Relaxed structures: HfZrCN

In HfZrCN, every Zr atom was replaced by Ti, Nb or Ta. Each began in the structure of HfZrCN, and the atoms and the lattice relaxed within its symmetry.

HfZrCN (Pmma), relaxed in PBEsol (our DFT code):
{"group": "Pmma", "cell": {"a": 5.384, "b": 3.215, "c": 5.555}, "sites": [["C", "2d", 0, 0.5, 0.5], ["Hf", "2e", 0.25, 0, 0.3308], ["N", "2a", 0, 0, 0], ["Zr", "2f", 0.25, 0.5, 0.8359]]}

HfZrCN (Pmma), relaxed in SCAN (VASP):
{"group": "Pmma", "cell": {"a": 5.431, "b": 3.219, "c": 5.558}, "sites": [["C", "2d", 0, 0.5, 0.5], ["Hf", "2e", 0.25, 0, 0.3322], ["N", "2a", 0, 0, 0], ["Zr", "2f", 0.25, 0.5, 0.8345]]}

HfZrCN (Pmma), relaxed in OFR2 (VASP):
{"group": "Pmma", "cell": {"a": 5.414, "b": 3.225, "c": 5.56}, "sites": [["C", "2d", 0, 0.5, 0.5], ["Hf", "2e", 0.25, 0, 0.3305], ["N", "2a", 0, 0, 0], ["Zr", "2f", 0.25, 0.5, 0.8351]]}

HfTiCN (Pmma), relaxed in PBEsol (our DFT code):
{"group": "Pmma", "cell": {"a": 5.184, "b": 3.128, "c": 5.361}, "sites": [["C", "2d", 0, 0.5, 0.5], ["Hf", "2e", 0.25, 0, 0.3227], ["N", "2a", 0, 0, 0], ["Ti", "2f", 0.25, 0.5, 0.831]]}

HfTiCN (Pmma), relaxed in SCAN (VASP):
{"group": "Pmma", "cell": {"a": 5.229, "b": 3.13, "c": 5.353}, "sites": [["C", "2d", 0, 0.5, 0.5], ["Hf", "2e", 0.25, 0, 0.3225], ["N", "2a", 0, 0, 0], ["Ti", "2f", 0.25, 0.5, 0.8276]]}

HfTiCN (Pmma), relaxed in OFR2 (VASP):
{"group": "Pmma", "cell": {"a": 5.221, "b": 3.137, "c": 5.364}, "sites": [["C", "2d", 0, 0.5, 0.5], ["Hf", "2e", 0.25, 0, 0.3224], ["N", "2a", 0, 0, 0], ["Ti", "2f", 0.25, 0.5, 0.8295]]}

HfNbCN (Pmma), relaxed in PBEsol (our DFT code):
{"group": "Pmma", "cell": {"a": 5.359, "b": 3.139, "c": 5.359}, "sites": [["C", "2d", 0, 0.5, 0.5], ["Hf", "2e", 0.25, 0, 0.3285], ["N", "2a", 0, 0, 0], ["Nb", "2f", 0.25, 0.5, 0.8231]]}

HfNbCN (Pmma), relaxed in SCAN (VASP):
{"group": "Pmma", "cell": {"a": 5.406, "b": 3.155, "c": 5.384}, "sites": [["C", "2d", 0, 0.5, 0.5], ["Hf", "2e", 0.25, 0, 0.328], ["N", "2a", 0, 0, 0], ["Nb", "2f", 0.25, 0.5, 0.8198]]}

HfNbCN (Pmma), relaxed in OFR2 (VASP):
{"group": "Pmma", "cell": {"a": 5.385, "b": 3.148, "c": 5.366}, "sites": [["C", "2d", 0, 0.5, 0.5], ["Hf", "2e", 0.25, 0, 0.3277], ["N", "2a", 0, 0, 0], ["Nb", "2f", 0.25, 0.5, 0.8219]]}

HfTaCN (Pmma), relaxed in r2SCAN (our DFT code):
{"group": "Pmma", "cell": {"a": 5.41, "b": 3.144, "c": 5.375}, "sites": [["C", "2d", 0, 0.5, 0.5], ["Hf", "2e", 0.25, 0, 0.3295], ["N", "2a", 0, 0, 0], ["Ta", "2f", 0.25, 0.5, 0.8177]]}

HfTaCN (Pmma), relaxed in PBEsol (our DFT code):
{"group": "Pmma", "cell": {"a": 5.363, "b": 3.128, "c": 5.353}, "sites": [["C", "2d", 0, 0.5, 0.5], ["Hf", "2e", 0.25, 0, 0.3298], ["N", "2a", 0, 0, 0], ["Ta", "2f", 0.25, 0.5, 0.8212]]}

HfTaCN (Pmma), relaxed in SCAN (VASP):
{"group": "Pmma", "cell": {"a": 5.39, "b": 3.129, "c": 5.344}, "sites": [["C", "2d", 0, 0.5, 0.5], ["Hf", "2e", 0.25, 0, 0.3286], ["N", "2a", 0, 0, 0], ["Ta", "2f", 0.25, 0.5, 0.8164]]}

HfTaCN (Pmma), relaxed in OFR2 (VASP):
{"group": "Pmma", "cell": {"a": 5.393, "b": 3.137, "c": 5.36}, "sites": [["C", "2d", 0, 0.5, 0.5], ["Hf", "2e", 0.25, 0, 0.3287], ["N", "2a", 0, 0, 0], ["Ta", "2f", 0.25, 0.5, 0.8195]]}

HfTaCN (Pmma), held on the lattice of HfZrCN, relaxed in r2SCAN (our DFT code):
{"group": "Pmma", "cell": {"a": 5.459, "b": 3.23, "c": 5.573}, "sites": [["C", "2d", 0, 0.5, 0.5], ["Hf", "2e", 0.25, 0, 0.3276], ["N", "2a", 0, 0, 0], ["Ta", "2f", 0.25, 0.5, 0.8119]]}

HfTaCN (Pmma), held on the lattice of HfZrCN, relaxed in PBEsol (our DFT code):
{"group": "Pmma", "cell": {"a": 5.384, "b": 3.215, "c": 5.555}, "sites": [["C", "2d", 0, 0.5, 0.5], ["Hf", "2e", 0.25, 0, 0.3281], ["N", "2a", 0, 0, 0], ["Ta", "2f", 0.25, 0.5, 0.817]]}

HfTaCN (Pmma), held on the lattice of HfZrCN, relaxed in SCAN (VASP):
{"group": "Pmma", "cell": {"a": 5.431, "b": 3.219, "c": 5.558}, "sites": [["C", "2d", 0, 0.5, 0.5], ["Hf", "2e", 0.25, 0, 0.3259], ["N", "2a", 0, 0, 0], ["Ta", "2f", 0.25, 0.5, 0.8098]]}

HfTaCN (Pmma), held on the lattice of HfZrCN, relaxed in OFR2 (VASP):
{"group": "Pmma", "cell": {"a": 5.414, "b": 3.225, "c": 5.56}, "sites": [["C", "2d", 0, 0.5, 0.5], ["Hf", "2e", 0.25, 0, 0.3269], ["N", "2a", 0, 0, 0], ["Ta", "2f", 0.25, 0.5, 0.8151]]}
